Relaxed structures: Nb2GaC

In Nb2GaC, a fraction x of the C atoms was replaced by B. Every composition used one cell of 24 atoms with 6 of these sites, and the atoms and the lattice relaxed.

Nb2GaC (P63/mmc), relaxed in r2SCAN (VASP):
{"group": "P6_3/mmc", "cell": {"a": 3.141, "c": 13.528}, "sites": [["C", "2a", 0, 0, 0], ["Ga", "2c", "1/3", "2/3", 0.25], ["Nb", "4f", "1/3", "2/3", 0.59]]}

Nb2GaC (P63/mmc), relaxed in BEEF-vdW (VASP):
{"group": "P6_3/mmc", "cell": {"a": 3.15, "c": 13.632}, "sites": [["C", "2a", 0, 0, 0], ["Ga", "2c", "1/3", "2/3", 0.25], ["Nb", "4f", "1/3", "2/3", 0.5891]]}

Nb12Ga6BC5 (P-31m), relaxed in PBEsol (GPAW):
{"group": "P-31m", "cell": {"a": 5.411, "c": 13.484}, "sites": [["B", "1a", 0, 0, 0], ["C", "1b", 0, 0, 0.5], ["C", "2c", "1/3", "2/3", 0], ["C", "2d", "1/3", "2/3", 0.5], ["Ga", "6k", 0, 0.33, 0.2509], ["Nb", "6k", 0, 0.3336, 0.5891], ["Nb", "6k", 0, 0.3392, 0.9089]]}

Nb12Ga6BC5 (P-31m), relaxed in BEEF-vdW (VASP):
{"group": "P-31m", "cell": {"a": 5.468, "c": 13.657}, "sites": [["B", "1a", 0, 0, 0], ["C", "1b", 0, 0, 0.5], ["C", "2c", "1/3", "2/3", 0], ["C", "2d", "1/3", "2/3", 0.5], ["Ga", "6k", 0, 0.3302, 0.251], ["Nb", "6k", 0, 0.3336, 0.5887], ["Nb", "6k", 0, 0.3389, 0.9093]]}

Nb4Ga2BC (P-31m), relaxed in PBEsol (GPAW):
{"group": "P-31m", "cell": {"a": 5.437, "c": 13.555}, "sites": [["B", "1b", 0, 0, 0.5], ["B", "2c", "1/3", "2/3", 0], ["C", "1a", 0, 0, 0], ["C", "2d", "1/3", "2/3", 0.5], ["Ga", "6k", 0, 0.3334, 0.2507], ["Nb", "6k", 0, 0.327, 0.9082], ["Nb", "6k", 0, 0.3392, 0.59]]}

Nb4Ga2BC (P-31m), relaxed in BEEF-vdW (VASP):
{"group": "P-31m", "cell": {"a": 5.492, "c": 13.736}, "sites": [["B", "1b", 0, 0, 0.5], ["B", "2c", "1/3", "2/3", 0], ["C", "1a", 0, 0, 0], ["C", "2d", "1/3", "2/3", 0.5], ["Ga", "6k", 0, 0.3335, 0.2508], ["Nb", "6k", 0, 0.3273, 0.9087], ["Nb", "6k", 0, 0.339, 0.5896]]}

Nb12Ga6B5C (P-31m), relaxed in PBEsol (GPAW):
{"group": "P-31m", "cell": {"a": 5.48, "c": 13.561}, "sites": [["B", "1a", 0, 0, 0], ["B", "2c", "1/3", "2/3", 0], ["B", "2d", "1/3", "2/3", 0.5], ["C", "1b", 0, 0, 0.5], ["Ga", "6k", 0, 0.3364, 0.2506], ["Nb", "6k", 0, 0.3268, 0.591], ["Nb", "6k", 0, 0.3332, 0.9073]]}

Nb12Ga6B5C (P-31m), relaxed in BEEF-vdW (VASP):
{"group": "P-31m", "cell": {"a": 5.533, "c": 13.747}, "sites": [["B", "1a", 0, 0, 0], ["B", "2c", "1/3", "2/3", 0], ["B", "2d", "1/3", "2/3", 0.5], ["C", "1b", 0, 0, 0.5], ["Ga", "6k", 0, 0.3364, 0.2506], ["Nb", "6k", 0, 0.3271, 0.5905], ["Nb", "6k", 0, 0.3332, 0.9078]]}

Nb2GaB (P63/mmc), relaxed in r2SCAN (VASP):
{"group": "P6_3/mmc", "cell": {"a": 3.206, "c": 13.593}, "sites": [["B", "2a", 0, 0, 0], ["Ga", "2d", "1/3", "2/3", 0.75], ["Nb", "4f", "1/3", "2/3", 0.0925]]}

Nb2GaB (P63/mmc), relaxed in PBEsol (GPAW):
{"group": "P6_3/mmc", "cell": {"a": 3.181, "c": 13.531}, "sites": [["B", "2a", 0, 0, 0], ["Ga", "2c", "1/3", "2/3", 0.25], ["Nb", "4f", "1/3", "2/3", 0.5925]]}

Nb2GaB (P63/mmc), relaxed in BEEF-vdW (VASP):
{"group": "P6_3/mmc", "cell": {"a": 3.212, "c": 13.72}, "sites": [["B", "2a", 0, 0, 0], ["Ga", "2c", "1/3", "2/3", 0.25], ["Nb", "4f", "1/3", "2/3", 0.5919]]}
